Relaxed structures: Ir2PtNiAl4

Films of Ir2PtNiAl4 with (110) faces were cut to different thicknesses. Each has the bulk's composition, and bare surfaces. The in-plane lattice was held at the bulk's, and all atoms relaxed.

The (110) surface of Ir2PtNiAl4 (P4mm), 4.2 Å film, relaxed in r2SCAN:
16
Lattice="12.2037 0 0 0 4.1695 0 0 0 15.0804" pbc="T T F"
Al 1.549 0 6.496
Al 4.561 0 6.506
Al 7.57 0 6.501
Al 10.738 0 6.481
Ir 0.002 2.085 6.498
Ir 3.092 2.085 6.496
Pt 9.102 2.085 6.471
Ni 6.1 2.085 6.622
Ni 6.1 0 8.459
Ir 0.002 0 8.582
Ir 3.092 0 8.584
Pt 9.102 0 8.609
Al 1.549 2.085 8.584
Al 4.561 2.085 8.575
Al 7.57 2.085 8.579
Al 10.738 2.085 8.599

The (110) surface of Ir2PtNiAl4 (P4mm), 4.2 Å film, relaxed in PBEsol:
16
Lattice="12.2086 0 0 0 4.1607 0 0 0 15.0804" pbc="T T F"
Al 10.742 0 6.448
Al 1.547 0 6.464
Al 4.56 0 6.48
Al 7.575 0 6.477
Ir 0.002 2.08 6.519
Ir 3.087 2.08 6.514
Pt 9.116 2.08 6.494
Ni 6.101 2.08 6.652
Ni 6.101 0 8.429
Ir 0.002 0 8.562
Ir 3.087 0 8.566
Pt 9.116 0 8.587
Al 1.547 2.08 8.616
Al 4.56 2.08 8.6
Al 7.575 2.08 8.604
Al 10.742 2.08 8.632

The (110) surface of Ir2PtNiAl4 (P4mm), 4.2 Å film, relaxed in r2SCAN+rVV10:
16
Lattice="12.1678 0 0 0 4.1613 0 0 0 15.0804" pbc="T T F"
Al 1.545 0 6.485
Al 4.552 0 6.495
Al 7.544 0 6.486
Al 10.703 0 6.469
Ir 0.002 2.081 6.506
Ir 3.083 2.081 6.504
Pt 9.074 2.081 6.483
Ni 6.084 2.081 6.629
Ni 6.084 0 8.451
Ir 0.002 0 8.575
Ir 3.083 0 8.577
Pt 9.074 0 8.597
Al 1.545 2.081 8.595
Al 4.552 2.081 8.585
Al 7.544 2.081 8.594
Al 10.703 2.081 8.612

The (110) surface of Ir2PtNiAl4 (P4mm), 6.2 Å film, relaxed in r2SCAN:
24
Lattice="12.2037 0 0 0 4.1695 0 0 0 17.1608" pbc="T T F"
Al 10.757 0 6.34
Al 1.547 0 6.365
Al 4.58 0 6.454
Al 7.536 0 6.48
Ir 0.021 2.085 6.547
Ir 3.088 2.085 6.564
Pt 9.103 2.085 6.565
Ni 6.073 2.085 6.684
Ir 0.022 0 8.58
Ir 3.064 0 8.58
Ni 6.053 0 8.58
Pt 9.181 0 8.58
Al 1.545 2.085 8.58
Al 4.578 2.085 8.58
Al 7.533 2.085 8.58
Al 10.752 2.085 8.58
Ni 6.073 2.085 10.477
Ir 0.021 2.085 10.614
Ir 3.088 2.085 10.597
Pt 9.103 2.085 10.596
Al 4.58 0 10.706
Al 7.536 0 10.68
Al 1.547 0 10.796
Al 10.757 0 10.821

The (110) surface of Ir2PtNiAl4 (P4mm), 6.2 Å film, relaxed in PBEsol:
24
Lattice="12.2086 0 0 0 4.1607 0 0 0 17.1608" pbc="T T F"
Al 10.761 0 6.337
Al 1.549 0 6.355
Al 4.581 0 6.451
Al 7.539 0 6.483
Ir 0.027 2.08 6.554
Ir 3.083 2.08 6.571
Pt 9.115 2.08 6.577
Ni 6.07 2.08 6.688
Ir 0.022 0 8.58
Ir 3.065 0 8.58
Ni 6.049 0 8.58
Pt 9.189 0 8.58
Al 1.545 2.08 8.58
Al 4.582 2.08 8.58
Al 7.533 2.08 8.58
Al 10.755 2.08 8.58
Ni 6.07 2.08 10.473
Ir 0.027 2.08 10.607
Ir 3.083 2.08 10.59
Pt 9.115 2.08 10.584
Al 4.581 0 10.71
Al 7.539 0 10.677
Al 1.549 0 10.806
Al 10.761 0 10.824

The (110) surface of Ir2PtNiAl4 (P4mm), 6.2 Å film, relaxed in r2SCAN+rVV10:
24
Lattice="12.1678 0 0 0 4.1613 0 0 0 17.1608" pbc="T T F"
Al 10.722 0 6.334
Al 1.541 0 6.362
Al 4.569 0 6.453
Al 7.515 0 6.473
Ir 0.02 2.081 6.549
Ir 3.078 2.081 6.567
Pt 9.078 2.081 6.569
Ni 6.057 2.081 6.683
Ir 0.019 0 8.58
Ir 3.057 0 8.58
Ni 6.04 0 8.58
Pt 9.15 0 8.58
Al 1.539 2.081 8.58
Al 4.568 2.081 8.58
Al 7.51 2.081 8.58
Al 10.718 2.081 8.58
Ni 6.057 2.081 10.478
Ir 0.02 2.081 10.611
Ir 3.078 2.081 10.594
Pt 9.078 2.081 10.592
Al 4.569 0 10.708
Al 7.515 0 10.688
Al 1.541 0 10.799
Al 10.722 0 10.827

The (110) surface of Ir2PtNiAl4 (P4mm), 8.3 Å film, relaxed in r2SCAN:
32
Lattice="12.2037 0 0 0 4.1695 0 0 0 19.2413" pbc="T T F"
Al 1.561 0 6.322
Al 10.754 0 6.31
Al 4.581 0 6.452
Al 7.534 0 6.544
Ir 0.037 2.085 6.514
Ir 3.095 2.085 6.552
Pt 9.122 2.085 6.598
Ni 6.04 2.085 6.694
Al 1.549 2.085 8.528
Al 10.783 2.085 8.517
Ir 0.048 0 8.6
Ir 3.053 0 8.613
Ni 6 0 8.633
Pt 9.198 0 8.645
Al 4.573 2.085 8.576
Al 7.499 2.085 8.59
Ir 0.048 2.085 10.641
Ir 3.053 2.085 10.629
Ni 6 2.085 10.608
Pt 9.198 2.085 10.596
Al 1.549 0 10.713
Al 4.573 0 10.665
Al 7.499 0 10.651
Al 10.783 0 10.724
Ni 6.04 0 12.547
Pt 9.122 0 12.643
Ir 0.037 0 12.727
Ir 3.095 0 12.689
Al 7.534 2.085 12.698
Al 4.581 2.085 12.789
Al 1.561 2.085 12.919
Al 10.754 2.085 12.932

The (110) surface of Ir2PtNiAl4 (P4mm), 8.3 Å film, relaxed in PBEsol:
32
Lattice="12.2086 0 0 0 4.1607 0 0 0 19.2413" pbc="T T F"
Al 1.562 0 6.308
Al 10.759 0 6.307
Al 4.579 0 6.444
Al 7.537 0 6.541
Ir 0.042 2.08 6.525
Ir 3.091 2.08 6.562
Pt 9.131 2.08 6.615
Ni 6.037 2.08 6.697
Al 1.551 2.08 8.537
Al 10.788 2.08 8.526
Ir 0.05 0 8.599
Ir 3.056 0 8.613
Ni 6.002 0 8.629
Pt 9.199 0 8.647
Al 4.576 2.08 8.58
Al 7.498 2.08 8.593
Al 7.498 0 10.648
Ir 0.05 2.08 10.642
Ir 3.056 2.08 10.629
Ni 6.002 2.08 10.612
Pt 9.199 2.08 10.595
Al 1.551 0 10.704
Al 4.576 0 10.661
Al 10.788 0 10.715
Ni 6.037 0 12.544
Pt 9.131 0 12.627
Ir 0.042 0 12.716
Ir 3.091 0 12.68
Al 7.537 2.08 12.7
Al 4.579 2.08 12.797
Al 1.562 2.08 12.933
Al 10.759 2.08 12.935

The (110) surface of Ir2PtNiAl4 (P4mm), 8.3 Å film, relaxed in r2SCAN+rVV10:
32
Lattice="12.1678 0 0 0 4.1613 0 0 0 19.2413" pbc="T T F"
Al 1.556 0 6.319
Al 10.72 0 6.305
Al 4.569 0 6.448
Al 7.512 0 6.537
Ir 0.036 2.081 6.521
Ir 3.085 2.081 6.558
Pt 9.095 2.081 6.605
Ni 6.024 2.081 6.695
Al 1.545 2.081 8.533
Al 10.75 2.081 8.522
Ir 0.047 0 8.601
Ir 3.046 0 8.613
Ni 5.985 0 8.633
Pt 9.168 0 8.646
Al 4.563 2.081 8.578
Al 7.476 2.081 8.592
Al 7.476 0 10.649
Ir 0.047 2.081 10.64
Ir 3.046 2.081 10.628
Ni 5.985 2.081 10.609
Pt 9.168 2.081 10.596
Al 1.545 0 10.708
Al 4.563 0 10.663
Al 10.75 0 10.719
Ni 6.024 0 12.546
Pt 9.095 0 12.637
Ir 0.036 0 12.72
Ir 3.085 0 12.683
Al 7.512 2.081 12.704
Al 4.569 2.081 12.793
Al 1.556 2.081 12.923
Al 10.72 2.081 12.936

The (110) surface of Ir2PtNiAl4 (P4mm), 10.4 Å film, relaxed in r2SCAN:
40
Lattice="12.2037 0 0 0 4.1695 0 0 0 21.3217" pbc="T T F"
Al 1.577 0 6.301
Al 10.764 0 6.312
Al 4.577 0 6.407
Al 7.528 0 6.498
Ir 0.042 2.085 6.533
Ir 3.11 2.085 6.562
Pt 9.096 2.085 6.6
Ni 6.049 2.085 6.653
Al 1.567 2.085 8.527
Al 10.756 2.085 8.52
Ir 0.042 0 8.599
Ir 3.087 0 8.62
Ni 6.018 0 8.599
Al 4.604 2.085 8.573
Al 7.475 2.085 8.583
Pt 9.144 0 8.669
Al 1.566 0 10.661
Al 4.619 0 10.661
Al 7.441 0 10.661
Al 10.777 0 10.661
Ir 0.053 2.085 10.661
Ir 3.085 2.085 10.661
Ni 6.018 2.085 10.661
Pt 9.136 2.085 10.661
Ir 0.042 0 12.723
Ir 3.087 0 12.701
Ni 6.018 0 12.723
Pt 9.144 0 12.653
Al 4.604 2.085 12.748
Al 7.475 2.085 12.738
Al 1.567 2.085 12.795
Al 10.756 2.085 12.802
Ni 6.049 2.085 14.669
Pt 9.096 2.085 14.722
Al 7.528 0 14.824
Ir 0.042 2.085 14.789
Ir 3.11 2.085 14.76
Al 4.577 0 14.914
Al 1.577 0 15.02
Al 10.764 0 15.01

The (110) surface of Ir2PtNiAl4 (P4mm), 10.4 Å film, relaxed in PBEsol:
40
Lattice="12.2086 0 0 0 4.1607 0 0 0 21.3217" pbc="T T F"
Al 1.579 0 6.291
Al 10.766 0 6.315
Al 4.577 0 6.402
Al 7.529 0 6.501
Ir 0.051 2.08 6.546
Ir 3.105 2.08 6.571
Pt 9.11 2.08 6.62
Ni 6.041 2.08 6.658
Al 1.57 2.08 8.536
Al 10.762 2.08 8.531
Ir 0.045 0 8.602
Ir 3.09 0 8.623
Ni 6.014 0 8.596
Al 4.607 2.08 8.577
Al 7.474 2.08 8.584
Pt 9.148 0 8.675
Al 1.57 0 10.661
Al 4.622 0 10.661
Al 7.441 0 10.661
Al 10.782 0 10.661
Ir 0.057 2.08 10.661
Ir 3.089 2.08 10.661
Ni 6.021 2.08 10.661
Pt 9.134 2.08 10.661
Pt 9.148 0 12.647
Ir 0.045 0 12.72
Ir 3.09 0 12.699
Ni 6.014 0 12.725
Al 4.607 2.08 12.745
Al 7.474 2.08 12.738
Al 1.57 2.08 12.785
Al 10.762 2.08 12.791
Ni 6.041 2.08 14.663
Pt 9.11 2.08 14.701
Al 7.529 0 14.821
Ir 0.051 2.08 14.775
Ir 3.105 2.08 14.75
Al 4.577 0 14.92
Al 1.579 0 15.031
Al 10.766 0 15.006

The (110) surface of Ir2PtNiAl4 (P4mm), 10.4 Å film, relaxed in r2SCAN+rVV10:
40
Lattice="12.1678 0 0 0 4.1613 0 0 0 21.3217" pbc="T T F"
Al 1.572 0 6.299
Al 10.729 0 6.309
Al 4.565 0 6.405
Al 7.506 0 6.492
Ir 0.04 2.081 6.542
Ir 3.101 2.081 6.569
Pt 9.069 2.081 6.608
Ni 6.035 2.081 6.657
Al 1.562 2.081 8.532
Al 10.722 2.081 8.526
Ir 0.04 0 8.602
Ir 3.079 0 8.623
Ni 6.004 0 8.6
Al 4.594 2.081 8.578
Al 7.452 2.081 8.59
Pt 9.114 0 8.671
Al 1.561 0 10.661
Al 4.608 0 10.661
Al 7.419 0 10.661
Al 10.742 0 10.661
Ir 0.052 2.081 10.661
Ir 3.076 2.081 10.661
Ni 6 2.081 10.661
Pt 9.112 2.081 10.661
Ir 0.04 0 12.72
Ir 3.079 0 12.699
Ni 6.004 0 12.722
Pt 9.114 0 12.65
Al 4.594 2.081 12.744
Al 7.452 2.081 12.732
Al 1.562 2.081 12.79
Al 10.722 2.081 12.796
Ni 6.035 2.081 14.665
Pt 9.069 2.081 14.713
Al 7.506 0 14.83
Ir 0.04 2.081 14.78
Ir 3.101 2.081 14.752
Al 4.565 0 14.916
Al 1.572 0 15.023
Al 10.729 0 15.013
